Relaxed structures: In4P3Sb

A uniaxial stress strained In4P3Sb along [010]. Positive strain is tensile. Indices refer to the conventional cell of the ordered crystal (Amm2). On the cubic axes of the simpler crystal in which P and Sb aren't told apart, [010] is of the type <110>. The atoms and the rest of the lattice relaxed, so that the only stress is the imposed one.

In4P3Sb (Amm2), relaxed in SCAN (VASP):
{"group": "Amm2", "cell": {"a": 4.272, "b": 8.577, "c": 12.089}, "sites": [["In", "2a", 0, 0, 0.5139], ["In", "2a", 0, 0, 0.9989], ["In", "4e", 0.5, 0.2373, 0.7446], ["P", "2b", 0.5, 0, 0.8742], ["P", "4d", 0, 0.2484, 0.1249], ["Sb", "2b", 0.5, 0, 0.3742]]}

In4P3Sb (Amm2), -1.2% uniaxial strain along [010], relaxed in PBE (VASP):
{"group": "Amm2", "cell": {"a": 4.329, "b": 8.577, "c": 12.352}, "sites": [["In", "2a", 0, 0, 0.5143], ["In", "2a", 0, 0, 0.9977], ["In", "4e", 0.5, 0.237, 0.7435], ["P", "2b", 0.5, 0, 0.8747], ["P", "4d", 0, 0.2481, 0.1256], ["Sb", "2b", 0.5, 0, 0.375]]}

In4P3Sb (Amm2), -1.2% uniaxial strain along [010], relaxed in LDA (CP2K):
{"group": "Amm2", "cell": {"a": 4.238, "b": 8.392, "c": 12.083}, "sites": [["In", "2a", 0, 0, 0.5141], ["In", "2a", 0, 0, 0.9976], ["In", "4e", 0.5, 0.2373, 0.7436], ["P", "2b", 0.5, 0, 0.8749], ["P", "4d", 0, 0.2475, 0.1256], ["Sb", "2b", 0.5, 0, 0.3751]]}

In4P3Sb (Amm2), +1.2% uniaxial strain along [010], relaxed in PBE (VASP):
{"group": "Amm2", "cell": {"a": 4.327, "b": 8.785, "c": 12.198}, "sites": [["In", "2a", 0, 0, 0.5145], ["In", "2a", 0, 0, 0.9994], ["In", "4e", 0.5, 0.2363, 0.7445], ["P", "2b", 0.5, 0, 0.8746], ["P", "4d", 0, 0.2494, 0.1248], ["Sb", "2b", 0.5, 0, 0.373]]}

In4P3Sb (Amm2), +1.2% uniaxial strain along [010], relaxed in LDA (CP2K):
{"group": "Amm2", "cell": {"a": 4.235, "b": 8.596, "c": 11.925}, "sites": [["In", "2a", 0, 0, 0.5143], ["In", "2a", 0, 0, 0.9994], ["In", "4e", 0.5, 0.2365, 0.7446], ["P", "2b", 0.5, 0, 0.8747], ["P", "4d", 0, 0.2489, 0.1247], ["Sb", "2b", 0.5, 0, 0.373]]}

In4P3Sb (Amm2), +2.4% uniaxial strain along [010], relaxed in PBE (VASP):
{"group": "Amm2", "cell": {"a": 4.327, "b": 8.889, "c": 12.12}, "sites": [["In", "2a", 0, 0, 0.0001], ["In", "2a", 0, 0, 0.5147], ["In", "4e", 0.5, 0.2361, 0.7449], ["P", "2b", 0.5, 0, 0.8745], ["P", "4d", 0, 0.25, 0.1244], ["Sb", "2b", 0.5, 0, 0.372]]}

In4P3Sb (Amm2), +2.4% uniaxial strain along [010], relaxed in SCAN (VASP):
{"group": "Amm2", "cell": {"a": 4.267, "b": 8.786, "c": 11.953}, "sites": [["In", "2a", 0, 0, 0.5152], ["In", "2a", 0, 0, 0.9995], ["In", "4e", 0.5, 0.2374, 0.7454], ["P", "2b", 0.5, 0, 0.8734], ["P", "4d", 0, 0.2491, 0.1241], ["Sb", "2b", 0.5, 0, 0.3729]]}

In4P3Sb (Amm2), +2.4% uniaxial strain along [010], relaxed in LDA (CP2K):
{"group": "Amm2", "cell": {"a": 4.234, "b": 8.698, "c": 11.844}, "sites": [["In", "2a", 0, 0, 0.0003], ["In", "2a", 0, 0, 0.5145], ["In", "4e", 0.5, 0.2362, 0.7451], ["P", "2b", 0.5, 0, 0.8747], ["P", "4d", 0, 0.2495, 0.1242], ["Sb", "2b", 0.5, 0, 0.3719]]}

In4P3Sb (Amm2), +2.4% uniaxial strain along [010], other dimensions held, relaxed in PBE (VASP):
{"group": "Amm2", "cell": {"a": 4.328, "b": 8.889, "c": 12.276}, "sites": [["In", "2a", 0, 0, 0.5149], ["In", "2a", 0, 0, 0.9996], ["In", "4e", 0.5, 0.2365, 0.745], ["P", "2b", 0.5, 0, 0.8741], ["P", "4d", 0, 0.2499, 0.1244], ["Sb", "2b", 0.5, 0, 0.3727]]}

In4P3Sb (Amm2), +2.4% uniaxial strain along [010], other dimensions held, relaxed in LDA (CP2K):
{"group": "Amm2", "cell": {"a": 4.236, "b": 8.698, "c": 12.005}, "sites": [["In", "2a", 0, 0, 0.5146], ["In", "2a", 0, 0, 0.9998], ["In", "4e", 0.5, 0.2367, 0.7451], ["P", "2b", 0.5, 0, 0.8743], ["P", "4d", 0, 0.2495, 0.1243], ["Sb", "2b", 0.5, 0, 0.3725]]}
